Relaxed structures: VNbS4

In a sheet of VNbS4, every S atom was replaced by O, Se or Te. Each began in the structure of VNbS4, and the atoms and the in-plane lattice relaxed within its symmetry.

A sheet of VNbO4, relaxed in LDA (GPAW):
6
Lattice="2.8013 0 0 0 4.8791 0 0 0 15.5167" pbc="T T F"
O 1.401 0.902 6.618
O 0 3.203 6.634
V 1.401 2.412 7.758
Nb 0 4.829 7.758
O 1.401 0.902 8.899
O 0 3.203 8.882

A sheet of VNbSe4, spin-polarized, relaxed in LDA (GPAW):
6
Lattice="3.3179 0 0 0 5.7444 0 0 0 16.2687" pbc="T T F"
Se 1.659 1.017 6.474
Se 0 3.773 6.556
Nb 0 0.027 8.134
V 1.659 2.84 8.134
Se 0 3.773 9.713
Se 1.659 1.017 9.795

A sheet of VNbTe4, spin-polarized, relaxed in LDA (GPAW):
6
Lattice="3.5317 0 0 0 6.0693 0 0 0 16.5669" pbc="T T F"
Te 1.766 1.062 6.446
Te 0 3.994 6.538
Nb 0 0.039 8.283
V 1.766 2.999 8.283
Te 0 3.994 10.029
Te 1.766 1.062 10.121

A sheet of VNbSe4, held on the lattice of VNbS4, relaxed in LDA (GPAW):
6
Lattice="3.1898 0 0 0 5.5227 0 0 0 16.0998" pbc="T T F"
Se 1.595 0.977 6.318
Se 0 3.623 6.426
Nb 0 0.028 8.046
V 1.595 2.738 8.046
Se 0 3.623 9.665
Se 1.595 0.977 9.773
